TaHfC2 (C2/m)

TaHfC2 was derived from TaNbC2 (C2/m; itself made from TaC by substitution) by replacing Nb by Hf.

How was it computed?
We optimised the atoms and lattice with plane-wave PBE in Quantum ESPRESSO, keeping the symmetry. For comparison we relaxed it with the machine-learned potential PET-MAD-S 1.6.

Computing times, on virtual CPUs of a shared server
Method | k-points | One run
PBE (Quantum ESPRESSO) | 10×10×4 | 4.1 min on 16 CPUs
r2SCAN (GPAW) | 10×10×4 | not given
PET-MAD-S 1.6 | n/a | under 1 s on 1 CPU
One run is the wall time to compute the 12-atom cell from scratch, at fixed geometry with those k-points, plus any analysis of its bands, orbitals and charges, which differs between methods.

The density of states is a broadened average over interpolated bands, and can be 20% or more from the value at the Fermi level itself. The formation energy's elemental references include diamond-cubic C.

What does the calculation predict?
Property | Method and value
Formation energy (eV/atom) | PBE gives −0.851, PET-MAD-S 1.6 gives −0.949
Volume per atom (Å³) | PBE gives 11.83, PET-MAD-S 1.6 gives 11.72
Bulk modulus (GPa) | PET-MAD-S 1.6 gives 237
Density of states within 0.4 eV of E_F (states/eV per atom) | PBE gives 0.28

It has no band gap in PBE, and the states at the Fermi level are mainly Ta d, C p and Hf d. With 13×13×5 k-points in place of 10×10×4, PBE gives a density of states within 0.4 eV of E_F of 0.25 states/eV per atom.

What has been measured?
A sample of this composition has been made, with a cell that fits Fm-3m (Deadmore, 1966).

What is known of its stability?
At 0 K, PET-MAD-S 1.6 finds no imaginary vibration in a supercell of 48 atoms.

Where are the atoms?
The crystal is monoclinic (C2/m). Its primitive cell in POSCAR format:
TaHfC2
1.0
5.3451 -1.6118 0.0041
5.3451 1.6118 0.0041
-3.8811 0 8.2377
C Hf Ta
6 3 3
Direct
0.665 0.665 0.5793
0.335 0.335 0.4207
0.0073 0.0073 0.2575
0.6682 0.6682 0.0884
0.3318 0.3318 0.9116
0.9927 0.9927 0.7425
0.6634 0.6634 0.8307
0.3366 0.3366 0.1693
0 0 0
0.3299 0.3299 0.6644
0 0 0.5
0.6701 0.6701 0.3356